Ag8Cu7Al (P3m1)

The starting structure is that of Ag (P6_3/mmc), with 7/16 of the Ag replaced by Cu and 1/16 of the Ag replaced by Al in one ordered arrangement.

Structure relaxed by PBE in the program VASP. Relaxed separately: the machine-learned potential PET-OMat-S.

Computing times, on virtual CPUs of a shared server
Method | k-points | One run
PBE (VASP) | 13×13×1 | 2.7 min on 4 CPUs
PET-OMat-S | n/a | under 1 s on 1 CPU
One run is the wall time to compute the 16-atom cell from scratch, at fixed geometry with those k-points, plus any analysis of its bands, orbitals and charges, which differs between methods.

The density of states is a broadened average over interpolated bands, and can be 20% or more from the value at the Fermi level itself. The orbitals' densities at the program's own Fermi level add up to more than the PBE density of states. Two such values in three are over 10% too low, and some by half. The k-mesh alone can make changes of about 3% in the density of states, so its trend here is hardly resolved.

The crystal is trigonal (P3m1). Its primitive cell in POSCAR format:
Ag8Cu7Al
1.0
1.4094 2.4411 0
1.4094 -2.4411 0
0 0 -35.5663
Al Cu Ag
1 7 8
Direct
0.3333 0.6667 0.5341
0.3333 0.6667 0.1586
0.6667 0.3333 0.3536
0.6667 0.3333 0.4788
0.6667 0.3333 0.5894
0.6667 0.3333 0.7146
0.6667 0.3333 0.8396
0.3333 0.6667 0.8942
0.3333 0.6667 0.0264
0.6667 0.3333 0.0963
0.6667 0.3333 0.221
0.3333 0.6667 0.2913
0.3333 0.6667 0.416
0.3333 0.6667 0.6523
0.3333 0.6667 0.7769
0.6667 0.3333 0.9567

At 0 K, PET-OMat-S finds no imaginary vibration in a supercell of 64 atoms. In PBE it is unstable against its elements.

Property | PBE | PET-OMat-S
Formation energy (eV/atom) | 0.070 | 0.070
Volume per atom (Å³) | 15.29 | 15.18
Bulk modulus (GPa) | n/a | 104
Density of states within 0.4 eV of E_F (states/eV per atom) | 0.29 | n/a

It has no band gap in PBE.